Relaxed structures: Ge2SiN4

In Ge2SiN4, every Ge atom was replaced by C, Zr, Hf or Pb. Each began in the structure of Ge2SiN4, and the atoms and the lattice relaxed within its symmetry.

C2SiN4 (Pm), relaxed in LDA (VASP):
{"group": "Pm", "cell": {"a": 6.638, "b": 2.576, "c": 6.716, "beta": 116.67}, "sites": [["C", "1a", 0.1813, 0, 0.7815], ["C", "1a", 0.2131, 0, 0.3988], ["C", "1b", 0.4108, 0.5, 0.1704], ["C", "1b", 0.825, 0.5, 0.2284], ["N", "1a", 0.3083, 0, 0.6525], ["N", "1a", 0.3565, 0, 0.0231], ["N", "1a", 0.6636, 0, 0.6404], ["N", "1a", 0.9671, 0, 0.3235], ["N", "1b", 0.0538, 0.5, 0.7459], ["N", "1b", 0.2799, 0.5, 0.311], ["N", "1b", 0.6525, 0.5, 0.3008], ["N", "1b", 0.7297, 0.5, 0.9994], ["Si", "1a", 0.5864, 0, 0.8421], ["Si", "1b", 0.772, 0.5, 0.5824]]}

Pb2SiN4 (Pm), unstable to distortion according to a learned potential, relaxed in LDA (VASP):
{"group": "Pm", "cell": {"a": 7.497, "b": 3.236, "c": 8.827, "beta": 114.22}, "sites": [["N", "1a", 0.0337, 0, 0.5997], ["N", "1a", 0.3786, 0, 0.4107], ["N", "1a", 0.6645, 0, 0.2752], ["N", "1a", 0.7158, 0, 0.9706], ["N", "1b", 0.173, 0.5, 0.0356], ["N", "1b", 0.3998, 0.5, 0.7425], ["N", "1b", 0.7652, 0.5, 0.7181], ["N", "1b", 0.958, 0.5, 0.2477], ["Pb", "1a", 0.3606, 0, 0.1605], ["Pb", "1a", 0.7118, 0, 0.5377], ["Pb", "1b", 0.1298, 0.5, 0.7825], ["Pb", "1b", 0.2277, 0.5, 0.4762], ["Si", "1a", 0.8343, 0, 0.1882], ["Si", "1b", 0.6473, 0.5, 0.8548]]}

Hf2SiN4 (Pm), held on the lattice of Ge2SiN4, relaxed in LDA (VASP):
{"group": "Pm", "cell": {"a": 7.853, "b": 3.007, "c": 7.864, "beta": 119.8}, "sites": [["Hf", "1a", 0.4326, 0, 0.285], ["Hf", "1a", 0.7254, 0, 0.125], ["Hf", "1b", 0.1553, 0.5, 0.4], ["Hf", "1b", 0.2483, 0.5, 0.8753], ["N", "1a", 0.4189, 0, 0.0203], ["N", "1a", 0.6106, 0, 0.6328], ["N", "1a", 0.7129, 0, 0.3763], ["N", "1a", 0.9931, 0, 0.3563], ["N", "1b", 0.2465, 0.5, 0.1988], ["N", "1b", 0.347, 0.5, 0.6859], ["N", "1b", 0.7496, 0.5, 0.9754], ["N", "1b", 0.95, 0.5, 0.7153], ["Si", "1a", 0.8295, 0, 0.6169], ["Si", "1b", 0.5804, 0.5, 0.7366]]}
